Relaxed structures: HfSiO4

In HfSiO4, one Hf atom in 6 was replaced by In, Ta or Bi. All runs used one cell of 36 atoms, in which the atoms and the lattice relaxed.

In substituting for Hf in HfSiO4 (I41/amd), 1 in 6, relaxed in PBE (VASP):
{"group": "I-4m2", "cell": {"a": 6.647, "c": 18.101}, "sites": [["Hf", "2c", 0, 0.5, 0.25], ["Hf", "4e", 0, 0, 0.3338], ["Hf", "4f", 0, 0.5, 0.5833], ["In", "2a", 0, 0, 0], ["O", "8i", 0, 0.1834, 0.5609], ["O", "8i", 0, 0.1851, 0.2286], ["O", "8i", 0, 0.1922, 0.8877], ["O", "8i", 0, 0.3136, 0.6906], ["O", "8i", 0, 0.3162, 0.3564], ["O", "8i", 0, 0.3198, 0.0212], ["Si", "2b", 0, 0, 0.5], ["Si", "2d", 0, 0.5, 0.75], ["Si", "4e", 0, 0, 0.168], ["Si", "4f", 0, 0.5, 0.0827]]}

Ta substituting for Hf in HfSiO4 (I41/amd), 1 in 6, spin-polarized, relaxed in PBE (VASP):
{"group": "I-4m2", "cell": {"a": 6.627, "c": 17.964}, "sites": [["Hf", "2c", 0, 0.5, 0.25], ["Hf", "4e", 0, 0, 0.3334], ["Hf", "4f", 0, 0.5, 0.5819], ["O", "8i", 0, 0.182, 0.8961], ["O", "8i", 0, 0.1841, 0.5608], ["O", "8i", 0, 0.1844, 0.2265], ["O", "8i", 0, 0.3155, 0.3555], ["O", "8i", 0, 0.3158, 0.6891], ["O", "8i", 0, 0.3166, 0.0229], ["Si", "2b", 0, 0, 0.5], ["Si", "2d", 0, 0.5, 0.75], ["Si", "4e", 0, 0, 0.166], ["Si", "4f", 0, 0.5, 0.0836], ["Ta", "2a", 0, 0, 0]]}

Bi substituting for Hf in HfSiO4 (I41/amd), 1 in 6, spin-polarized, relaxed in PBE (VASP):
{"group": "I-4m2", "cell": {"a": 6.679, "c": 18.161}, "sites": [["Bi", "2a", 0, 0, 0], ["Hf", "2c", 0, 0.5, 0.25], ["Hf", "4e", 0, 0, 0.334], ["Hf", "4f", 0, 0.5, 0.5858], ["O", "8i", 0, 0.183, 0.5611], ["O", "8i", 0, 0.185, 0.2293], ["O", "8i", 0, 0.1904, 0.8874], ["O", "8i", 0, 0.3148, 0.6902], ["O", "8i", 0, 0.3165, 0.356], ["O", "8i", 0, 0.3272, 0.0202], ["Si", "2b", 0, 0, 0.5], ["Si", "2d", 0, 0.5, 0.75], ["Si", "4e", 0, 0, 0.1698], ["Si", "4f", 0, 0.5, 0.0845]]}
